Relaxed structures: Cd4ZnSe5

Biaxial strain was applied to Cd4ZnSe5 in the (001) plane. Positive strain is tensile. The atoms and the rest of the lattice relaxed, so that the only stress is the imposed one.

Cd4ZnSe5 (I-4), -1.2% biaxial strain in the (001) plane, relaxed in HSE06 (VASP):
{"group": "I-4", "cell": {"a": 9.451, "c": 6.154}, "sites": [["Cd", "8g", 0.1011, 0.7956, 0.7504], ["Se", "2a", 0, 0, 0], ["Se", "8g", 0.0934, 0.309, 0.4843], ["Zn", "2c", 0, 0.5, 0.25]]}

Cd4ZnSe5 (I-4), -1.2% biaxial strain in the (001) plane, relaxed in PBEsol (VASP):
{"group": "I-4", "cell": {"a": 9.361, "c": 6.102}, "sites": [["Cd", "8g", 0.101, 0.7953, 0.7504], ["Se", "2a", 0, 0, 0], ["Se", "8g", 0.0932, 0.3094, 0.4833], ["Zn", "2c", 0, 0.5, 0.25]]}

Cd4ZnSe5 (I-4), -1.2% biaxial strain in the (001) plane, relaxed in r2SCAN (VASP):
{"group": "I-4", "cell": {"a": 9.428, "c": 6.147}, "sites": [["Cd", "8g", 0.1012, 0.7952, 0.7504], ["Se", "2a", 0, 0, 0], ["Se", "8g", 0.0929, 0.3097, 0.483], ["Zn", "2c", 0, 0.5, 0.25]]}

Cd4ZnSe5 (I-4), -2.4% biaxial strain in the (001) plane, relaxed in HSE06 (VASP):
{"group": "I-4", "cell": {"a": 9.337, "c": 6.249}, "sites": [["Cd", "8g", 0.1008, 0.7954, 0.7504], ["Se", "2a", 0, 0, 0], ["Se", "8g", 0.0935, 0.3091, 0.4843], ["Zn", "2c", 0, 0.5, 0.25]]}

Cd4ZnSe5 (I-4), -2.4% biaxial strain in the (001) plane, relaxed in PBEsol (VASP):
{"group": "I-4", "cell": {"a": 9.247, "c": 6.199}, "sites": [["Cd", "8g", 0.1008, 0.795, 0.7504], ["Se", "2a", 0, 0, 0], ["Se", "8g", 0.0932, 0.3094, 0.4833], ["Zn", "2c", 0, 0.5, 0.25]]}

Cd4ZnSe5 (I-4), -2.4% biaxial strain in the (001) plane, relaxed in r2SCAN (VASP):
{"group": "I-4", "cell": {"a": 9.314, "c": 6.245}, "sites": [["Cd", "8g", 0.101, 0.7949, 0.7506], ["Se", "2a", 0, 0, 0], ["Se", "8g", 0.0928, 0.3097, 0.4829], ["Zn", "2c", 0, 0.5, 0.25]]}

Cd4ZnSe5 (I-4), -3.6% biaxial strain in the (001) plane, relaxed in HSE06 (VASP):
{"group": "I-4", "cell": {"a": 9.222, "c": 6.343}, "sites": [["Cd", "8g", 0.1009, 0.7952, 0.7507], ["Se", "2a", 0, 0, 0], ["Se", "8g", 0.0932, 0.309, 0.4843], ["Zn", "2c", 0, 0.5, 0.25]]}

Cd4ZnSe5 (I-4), -3.6% biaxial strain in the (001) plane, relaxed in PBEsol (VASP):
{"group": "I-4", "cell": {"a": 9.134, "c": 6.296}, "sites": [["Cd", "8g", 0.1003, 0.7946, 0.7505], ["Se", "2a", 0, 0, 0], ["Se", "8g", 0.0933, 0.3094, 0.4831], ["Zn", "2c", 0, 0.5, 0.25]]}

Cd4ZnSe5 (I-4), -3.6% biaxial strain in the (001) plane, relaxed in r2SCAN (VASP):
{"group": "I-4", "cell": {"a": 9.199, "c": 6.341}, "sites": [["Cd", "8g", 0.1007, 0.7945, 0.7507], ["Se", "2a", 0, 0, 0], ["Se", "8g", 0.0928, 0.3096, 0.4827], ["Zn", "2c", 0, 0.5, 0.25]]}

Cd4ZnSe5 (I-4), -3.6% biaxial strain in the (001) plane, other dimensions held, relaxed in HSE06 (VASP):
{"group": "I-4", "cell": {"a": 9.222, "c": 6.057}, "sites": [["Cd", "8g", 0.1006, 0.795, 0.7502], ["Se", "2a", 0, 0, 0], ["Se", "8g", 0.0934, 0.3091, 0.4832], ["Zn", "2c", 0, 0.5, 0.25]]}

Cd4ZnSe5 (I-4), -3.6% biaxial strain in the (001) plane, other dimensions held, relaxed in PBEsol (VASP):
{"group": "I-4", "cell": {"a": 9.134, "c": 6.002}, "sites": [["Cd", "8g", 0.1002, 0.7943, 0.7505], ["Se", "2a", 0, 0, 0], ["Se", "8g", 0.0933, 0.3092, 0.4819], ["Zn", "2c", 0, 0.5, 0.25]]}

Cd4ZnSe5 (I-4), -3.6% biaxial strain in the (001) plane, other dimensions held, relaxed in r2SCAN (VASP):
{"group": "I-4", "cell": {"a": 9.199, "c": 6.047}, "sites": [["Cd", "8g", 0.1004, 0.7943, 0.7505], ["Se", "2a", 0, 0, 0], ["Se", "8g", 0.093, 0.3095, 0.4816], ["Zn", "2c", 0, 0.5, 0.25]]}
